Relaxed structures: Ba2ScN4

In Ba2ScN4, a fraction x of the Sc atoms was replaced by Mn. Every composition used one cell of 14 atoms with 2 of these sites, and the atoms and the lattice relaxed.

Ba2MnN4 (Fmmm), spin-polarized, relaxed in r2SCAN (VASP) (doubtful: two programs disagree under PBEsol):
{"group": "Fmmm", "cell": {"a": 5.63, "b": 5.632, "c": 13.761}, "sites": [["Ba", "8i", 0, 0, 0.3564], ["Mn", "4a", 0, 0, 0], ["N", "8e", 0.25, 0.25, 0], ["N", "8i", 0, 0, 0.1418]]}

Ba2MnN4 (started in Fmmm), spin-polarized, relaxed in PBEsol (VASP) (doubtful: two programs disagree under PBEsol):
{"group": "I4/mmm", "cell": {"a": 3.947, "c": 13.042}, "sites": [["Ba", "4e", 0, 0, 0.3602], ["Mn", "2a", 0, 0, 0], ["N", "4c", 0, 0.5, 0], ["N", "4e", 0, 0, 0.1379]]}
